Computed properties of Al4Se3O3 (C2)

This crystal was derived from V2O3 (C2/c) by replacing V by Al, then replacing 50% of the O by Se in an ordered pattern.

How was it computed?
We optimised the atoms and lattice with plane-wave r2SCAN in our DFT code, keeping the symmetry. We then ran the hybrid HSE06 (VASP) on the result. For comparison we relaxed it with PBEsol (our DFT code) and the machine-learned potential SevenNet-0.

Computing times, on virtual CPUs of a shared AMD EPYC server
Method | k-points | One run
r2SCAN (our DFT code) | 6×6×6 | 1.7 min on 1 CPU
PBEsol (our DFT code) | 6×6×6 | 70 s on 1 CPU
r2SCAN+D3(BJ)-ATM (our DFT code) | 6×6×6 | 89 s on 1 CPU
MN15-L (VASP) | 6×6×6 | not given
HSEsol (VASP) | 3×3×3 | not given
HSE06 (VASP) | 3×3×3 | not given
SevenNet-0 | n/a | under 1 s on 1 CPU
One run is the wall time to compute the 10-atom cell from scratch, at fixed geometry with those k-points, plus any analysis of its bands, orbitals and charges, which differs between methods.

An atom moved by 1.2 Å as the cell relaxed, so its bonds may not be those that it was built with. The cell's proportions changed by 26% as it relaxed.

Where are the atoms?
Monoclinic, C2 (No. 5), with a = 10.472 Å, b = 5.937 Å, c = 6.945 Å, β = 121.9°
Se 4c (0.3993, 0.373, 0.199), 2a (0, 0.446, 0)
O 4c (0.2092, 0.127, 0.456), 2b (0, 0.382, 1/2)
Al 4c (0.0129, 0.241, 0.295), 4c (0.3355, 0.345, 0.487)

Al has 2 O at 1.72 to 1.87 and 2 Se at 2.33 to 2.47 Å.

What does the calculation predict?
Property | r2SCAN | HSE06 | PBEsol | SevenNet-0
Band gap (eV) | 3.02 | 3.50 | 2.39 | n/a
Formation energy (eV/atom) | −1.940 | n/a | −1.747 | −1.728
Volume per atom (Å³) | 18.32 | n/a | 17.79 | 20.19
Mean static permittivity | 8.6 | n/a | 12.5 | n/a
Bulk modulus (GPa) | n/a | n/a | 41 | 38
Harmonic-mean electron mass (m_e) | 0.300 | n/a | 0.262 | n/a
Mean electronic permittivity | 4.19 | n/a | 4.91 | n/a
Shear modulus (GPa) | n/a | n/a | 21 | 19
Debye temperature from elasticity (K) | n/a | n/a | 304 | 296

In r2SCAN the gap is indirect; the valence edge is mainly Se p.

What is known of its stability?
At 0 K, r2SCAN finds no imaginary vibration at the zone centre.